Relaxed structures: InAlBi2

A uniaxial stress strained InAlBi2 along [0001]. Positive strain is tensile. Indices refer to the conventional cell of the ordered crystal (R-3m). The atoms and the rest of the lattice relaxed, so that the only stress is the imposed one.

InAlBi2 (R-3m), -3% uniaxial strain along [0001], relaxed in PBE (VASP):
{"group": "R-3m", "cell": {"a": 4.323, "c": 21.627}, "sites": [["Al", "3a", 0, 0, 0], ["Bi", "6c", 0, 0, 0.26], ["In", "3b", 0, 0, 0.5]]}

InAlBi2 (R-3m), -1.5% uniaxial strain along [0001], relaxed in PBE (VASP):
{"group": "R-3m", "cell": {"a": 4.294, "c": 21.961}, "sites": [["Al", "3a", 0, 0, 0], ["Bi", "6c", 0, 0, 0.2601], ["In", "3b", 0, 0, 0.5]]}

InAlBi2 (R-3m), +1.5% uniaxial strain along [0001], relaxed in PBE (VASP):
{"group": "R-3m", "cell": {"a": 4.235, "c": 22.63}, "sites": [["Al", "3a", 0, 0, 0], ["Bi", "6c", 0, 0, 0.2604], ["In", "3b", 0, 0, 0.5]]}

InAlBi2 (R-3m), +3% uniaxial strain along [0001], relaxed in PBE (VASP):
{"group": "R-3m", "cell": {"a": 4.204, "c": 22.965}, "sites": [["Al", "3a", 0, 0, 0], ["Bi", "6c", 0, 0, 0.2602], ["In", "3b", 0, 0, 0.5]]}

InAlBi2 (R-3m), +3% uniaxial strain along [0001], other dimensions held, relaxed in PBE (VASP):
{"group": "R-3m", "cell": {"a": 4.265, "c": 22.965}, "sites": [["Al", "3a", 0, 0, 0], ["Bi", "6c", 0, 0, 0.261], ["In", "3b", 0, 0, 0.5]]}
